Relaxed structures: Zr2Ta5C7

In Zr2Ta5C7, one C atom in 21 (site 3 of 4) was replaced by B, F or P. All runs used one cell of 42 atoms, in which the atoms and the lattice relaxed.

Zr2Ta5C7 (C2/m), relaxed in r2SCAN:
{"group": "C2/m", "cell": {"a": 5.54, "b": 3.198, "c": 18.42, "beta": 95.76}, "sites": [["C", "2a", 0, 0, 0], ["C", "4i", 0.0741, 0.5, 0.7227], ["C", "4i", 0.1437, 0, 0.4312], ["C", "4i", 0.2131, 0.5, 0.139], ["Ta", "2d", 0, 0.5, 0.5], ["Ta", "4i", 0.0699, 0, 0.209], ["Ta", "4i", 0.1434, 0.5, 0.9298], ["Zr", "4i", 0.2151, 0, 0.6453]]}

Zr2Ta5C7 (C2/m), relaxed in PBE:
{"group": "C2/m", "cell": {"a": 5.551, "b": 3.205, "c": 18.459, "beta": 95.75}, "sites": [["C", "2a", 0, 0, 0], ["C", "4i", 0.0739, 0.5, 0.7223], ["C", "4i", 0.1437, 0, 0.4311], ["C", "4i", 0.2132, 0.5, 0.1393], ["Ta", "2d", 0, 0.5, 0.5], ["Ta", "4i", 0.0701, 0, 0.2093], ["Ta", "4i", 0.1433, 0.5, 0.9298], ["Zr", "4i", 0.215, 0, 0.6452]]}

B substituting for C (site 3 of 4) in Zr2Ta5C7 (C2/m), 1 in 21, relaxed in r2SCAN:
42
Lattice="-4.8052 -2.7743 0.0007 -0.0014 -5.5462 0.0003 1.5998 0.9237 18.3475" pbc="T T T"
Ta -1.606 -6.469 1.28
Ta -3.203 -3.698 1.281
Ta -0.001 -3.701 1.279
C -1.603 -4.623 2.55
C -3.204 -1.849 2.55
B -0.001 -1.849 2.557
Ta -3.201 -5.55 3.845
Ta -0.002 -5.542 3.844
Ta -1.606 -2.776 3.843
C -3.208 -3.701 5.105
C -0.002 -3.695 5.104
C -1.6 -0.927 5.104
Zr -1.603 -4.623 6.513
Zr -3.204 -1.85 6.513
Zr -0.002 -1.849 6.521
C -3.205 -5.547 7.918
C -1.602 -2.774 7.918
C -0.001 -0.001 7.918
Ta -1.605 -6.471 9.18
Ta -3.204 -3.698 9.181
Ta -0.002 -3.699 9.18
C -1.604 -4.623 10.44
C -3.205 -1.851 10.44
C -0.001 -1.849 10.44
Zr -3.205 -5.548 11.84
Zr -0.003 -5.546 11.84
Zr -1.603 -2.774 11.839
C -3.205 -3.699 13.258
C -0.002 -3.698 13.257
C -1.602 -0.926 13.257
Ta -3.205 -7.393 14.51
Ta -1.601 -4.624 14.509
Ta -0.005 -1.851 14.509
C -3.206 -5.549 15.79
C -0.004 -5.547 15.789
C -1.602 -2.773 15.789
Ta -3.204 -3.699 17.033
Ta -0.003 -3.698 17.055
Ta -1.604 -0.927 17.055
C -1.607 -4.622 18.335
C -3.206 -1.853 18.335
C 0 -1.848 18.334

B substituting for C (site 3 of 4) in Zr2Ta5C7 (C2/m), 1 in 21, relaxed in PBE:
42
Lattice="-4.815 -2.78 0.001 -0.0012 -5.5578 0.0005 1.6021 0.9249 18.3846" pbc="T T T"
Ta -1.616 -6.479 1.279
Ta -3.202 -3.701 1.281
Ta -0.001 -3.717 1.279
C -1.606 -4.632 2.56
C -3.211 -1.853 2.56
B -0.001 -1.853 2.565
Ta -3.202 -5.565 3.861
Ta -0.003 -5.547 3.86
Ta -1.616 -2.786 3.86
C -3.215 -3.709 5.122
C -0.002 -3.702 5.121
C -1.603 -0.929 5.121
Zr -1.607 -4.632 6.531
Zr -3.211 -1.854 6.531
Zr -0.002 -1.853 6.535
C -3.212 -5.559 7.934
C -1.606 -2.78 7.933
C -0.001 -0.001 7.933
Ta -3.212 -3.707 9.2
Ta -0.002 -3.706 9.199
Ta -1.607 -0.927 9.199
C -1.608 -4.633 10.463
C -3.212 -1.855 10.463
C -0.002 -1.853 10.462
Zr -3.212 -5.56 11.862
Zr -0.003 -5.558 11.862
Zr -1.607 -2.78 11.862
C -3.212 -3.707 13.278
C -0.002 -3.706 13.277
C -1.606 -0.928 13.277
Ta -3.213 -7.41 14.533
Ta -1.606 -4.634 14.533
Ta -0.005 -1.855 14.532
C -3.214 -5.561 15.818
C -0.005 -5.559 15.817
C -1.607 -2.78 15.817
Ta -3.212 -3.707 17.075
Ta -0.004 -3.707 17.088
Ta -1.608 -0.929 17.088
C -1.613 -4.632 18.373
C -3.213 -1.859 18.373
C 0 -1.852 18.373

F substituting for C (site 3 of 4) in Zr2Ta5C7 (C2/m), 1 in 21, relaxed in r2SCAN:
42
Lattice="-4.8244 -2.7854 -0.0002 0 -5.5707 -0.0001 1.6087 0.9288 18.3678" pbc="T T T"
C -3.26 -5.546 0.011
C -1.566 -2.761 0.011
C 0 -0.05 0.011
Ta -1.821 -6.378 1.189
Ta -0.001 -3.959 1.189
Ta -3.005 -3.592 1.189
F 0.002 -1.856 2.501
C -1.608 -4.643 2.557
C -3.217 -1.857 2.557
Ta -3.013 -5.688 3.92
Ta 0 -5.336 3.921
Ta -1.811 -2.903 3.921
C -3.244 -3.73 5.085
C 0.001 -3.682 5.087
C -1.58 -0.944 5.087
Zr 0 -1.857 6.478
Zr -1.609 -4.642 6.606
Zr -3.216 -1.857 6.606
C -3.218 -5.57 7.947
C -1.606 -2.784 7.946
C 0 -0.002 7.947
Ta -3.225 -3.719 9.191
Ta 0.001 -3.701 9.196
Ta -1.597 -0.933 9.196
C -1.608 -4.642 10.46
C -3.216 -1.857 10.46
C 0 -1.857 10.459
Zr -3.217 -5.568 11.856
Zr -1.608 -2.785 11.856
Zr 0.002 -0.002 11.856
C -3.216 -3.713 13.261
C 0 -3.713 13.271
C -1.608 -0.929 13.271
Ta -1.628 -4.632 14.521
Ta -3.217 -1.88 14.521
Ta 0.02 -1.845 14.523
C -3.215 -5.557 15.795
C -1.619 -2.792 15.795
C 0.012 -0.006 15.795
Ta -1.607 -6.498 16.974
Ta 0.002 -3.714 16.974
Ta -3.216 -3.713 17.167

F substituting for C (site 3 of 4) in Zr2Ta5C7 (C2/m), 1 in 21, relaxed in PBE:
42
Lattice="-4.8347 -2.7913 -0.0002 0.0001 -5.5828 -0.0001 1.6122 0.9308 18.4098" pbc="T T T"
C -3.267 -5.558 0.006
C -1.569 -2.767 0.006
C 0 -0.05 0.007
Ta -1.819 -6.394 1.193
Ta -0.001 -3.961 1.193
Ta -3.017 -3.603 1.192
F 0.001 -1.86 2.506
C -1.612 -4.653 2.567
C -3.224 -1.861 2.567
Ta -3.024 -5.697 3.937
Ta 0 -5.353 3.937
Ta -1.81 -2.906 3.938
C -3.253 -3.739 5.109
C 0.001 -3.688 5.111
C -1.582 -0.947 5.111
Zr 0 -1.861 6.503
Zr -1.612 -4.652 6.621
Zr -3.223 -1.861 6.621
C -3.225 -5.582 7.965
C -1.61 -2.79 7.964
C 0 -0.002 7.965
Ta -3.231 -3.726 9.214
Ta 0.002 -3.711 9.218
Ta -1.602 -0.935 9.218
C -1.611 -4.652 10.485
C -3.222 -1.861 10.485
C 0 -1.861 10.485
Zr -3.224 -5.58 11.88
Zr -1.611 -2.791 11.88
Zr 0.002 -0.002 11.88
C -3.223 -3.721 13.284
C 0 -3.721 13.294
C -1.611 -0.931 13.294
Ta -1.628 -4.643 14.545
Ta -3.224 -1.88 14.545
Ta 0.017 -1.851 14.547
C -3.222 -5.57 15.825
C -1.622 -2.797 15.826
C 0.011 -0.005 15.826
Ta -1.611 -6.512 17.019
Ta 0.001 -3.722 17.02
Ta -3.222 -3.721 17.192

P substituting for C (site 3 of 4) in Zr2Ta5C7 (C2/m), 1 in 21, relaxed in r2SCAN:
42
Lattice="-4.8351 -2.7915 -0.0007 0.0002 -5.5835 -0.0004 1.6137 0.9317 18.4588" pbc="T T T"
Ta -1.786 -6.414 1.188
Ta 0 -3.923 1.188
Ta -3.05 -3.622 1.19
P 0 -1.861 2.539
C -3.223 -7.443 2.578
C -1.61 -4.654 2.578
Ta -3.084 -5.662 3.96
Ta 0.002 -5.423 3.96
Ta -1.748 -2.87 3.96
C -3.239 -3.731 5.183
C 0.001 -3.703 5.185
C -1.595 -0.939 5.185
Zr -1.611 -4.651 6.633
Zr -3.222 -1.861 6.633
Zr 0.001 -1.86 6.566
C -3.219 -5.585 8.008
C 0.001 -5.579 8.009
C -1.614 -2.793 8.008
Ta -3.227 -3.724 9.257
Ta 0 -3.716 9.258
Ta -1.606 -0.934 9.258
C -3.222 -7.443 10.516
C -1.609 -4.652 10.517
C 0 -1.861 10.512
Zr -3.222 -5.582 11.915
Zr -1.612 -2.792 11.914
Zr 0.002 0 11.916
C -3.221 -3.721 13.323
C 0.001 -3.721 13.323
C -1.61 -0.931 13.323
Ta -1.626 -4.64 14.57
Ta -3.22 -1.88 14.57
Ta 0.017 -1.851 14.569
C -3.222 -5.583 15.845
C -1.609 -2.79 15.846
C 0.001 0.001 15.846
Ta 0 -3.72 17.055
Ta -1.61 -0.932 17.055
Ta -3.221 -3.721 17.194
C -1.646 -4.631 18.389
C -3.222 -1.902 18.389
C 0.038 -1.839 18.391

P substituting for C (site 3 of 4) in Zr2Ta5C7 (C2/m), 1 in 21, relaxed in PBE:
42
Lattice="-4.8441 -2.7967 -0.0009 0.0003 -5.5939 -0.0005 1.6173 0.9338 18.497" pbc="T T T"
Ta -1.78 -6.431 1.187
Ta 0 -3.921 1.187
Ta -3.064 -3.634 1.189
C -3.229 -7.457 2.585
C -1.613 -4.662 2.585
P 0 -1.865 2.551
Ta -3.093 -5.671 3.977
Ta 0.002 -5.437 3.977
Ta -1.748 -2.874 3.977
C -3.249 -3.74 5.202
C 0.001 -3.706 5.204
C -1.594 -0.943 5.204
Zr -1.614 -4.66 6.646
Zr -3.228 -1.865 6.646
Zr 0.001 -1.864 6.588
C -3.225 -5.595 8.024
C 0.001 -5.59 8.024
C -1.616 -2.798 8.024
Ta -3.232 -3.731 9.277
Ta 0.001 -3.723 9.277
Ta -1.609 -0.935 9.277
C -1.612 -4.66 10.539
C -3.227 -1.863 10.539
C 0.001 -1.864 10.535
Zr -3.228 -5.592 11.936
Zr -1.614 -2.796 11.936
Zr 0.002 0.001 11.937
C -3.227 -3.728 13.344
C 0.001 -3.728 13.343
C -1.613 -0.932 13.343
Ta -1.625 -4.652 14.593
Ta -3.226 -1.878 14.593
Ta 0.014 -1.857 14.592
C -3.227 -5.593 15.873
C 0.001 -5.592 15.873
C -1.611 -2.795 15.873
Ta 0.001 -3.727 17.1
Ta -1.612 -0.933 17.1
Ta -3.226 -3.727 17.213
C -1.651 -4.638 18.427
C -3.227 -1.907 18.427
C 0.041 -1.841 18.428
